Orthorhombic NbRh2 from first principles

This crystal was built from TaRh2 (Cmmm) by replacing Ta by Nb.

Our DFT code relaxed the cell in r2SCAN, with our DFT code's soft PAW datasets, plane waves to 500 eV, Gaussian smearing of 0.1 eV. That geometry also served for RPA@r2SCAN (VASP). A copy was also relaxed with the hybrid HSE06 (our DFT code) and PBEsol (our DFT code).

Computing times, on virtual CPUs of a shared AMD EPYC server
Method | k-points | One run
r2SCAN (our DFT code) | 11×11×11 | 69 s on 1 CPU
r2SCAN (VASP) | 11×11×11 | not given
PBEsol (our DFT code) | 11×11×11 | 50 s on 1 CPU
r2SCAN+SOC (our DFT code) | 11×11×11 | 2.2 min on 2 CPUs
HSE06 (our DFT code) | 9×9×9 | 39 s on 8 CPUs
RPA@r2SCAN (VASP) | n/a | not given
One run is the wall time to compute the 6-atom cell from scratch, at fixed geometry with those k-points, plus any analysis of its bands, orbitals and charges, which differs between methods. The RPA's time for a cell covers about twenty starts of its program, on the primitive cell and several k-meshes, which count as one run.

The RPA's numerical error is about 5 meV per atom in a crystal with a clear gap and 15 in one without, or at times three times that, so it doesn't resolve smaller differences. HSE06 tends to make a metal's bands too wide and its moments too large, so a GGA is often nearer to measurement. The density of states is a broadened average over interpolated bands, and can be 20% or more from the value at the Fermi level itself.

The crystal is orthorhombic (Cmmm). Its primitive cell in extended XYZ format, in Å:
6
Lattice="1.9497 -5.9934 0 1.9497 5.9934 0 0 0 3.83" pbc="T T T"
Rh 0 0 0
Rh 1.95 0 1.915
Rh 1.95 -3.998 1.915
Rh 1.95 3.998 1.915
Nb 1.95 -1.852 0
Nb 1.95 1.852 0

Property | Method and value
Formation energy (eV/atom) | r2SCAN gives −0.552, HSE06 gives −0.687, PBEsol gives −0.520, RPA@r2SCAN gives −0.514
Volume per atom (Å³) | r2SCAN gives 14.92, HSE06 gives 14.69, PBEsol gives 14.66
Bulk modulus (GPa) | HSE06 gives 270, PBEsol gives 265
Density of states at E_F (states/eV per atom) | r2SCAN gives 0.60, HSE06 gives 0.42, PBEsol gives 0.63
Shear modulus (GPa) | HSE06 gives 104, PBEsol gives 119
Debye temperature from elasticity (K) | HSE06 gives 414, PBEsol gives 441
Highest phonon at Γ (cm⁻¹) | r2SCAN gives 239, HSE06 gives 248, PBEsol gives 242

It has no band gap in r2SCAN, and the states at the Fermi level are mainly Rh d and Nb d. It has none in HSE06 either.

At 0 K, r2SCAN finds no imaginary vibration at the zone centre.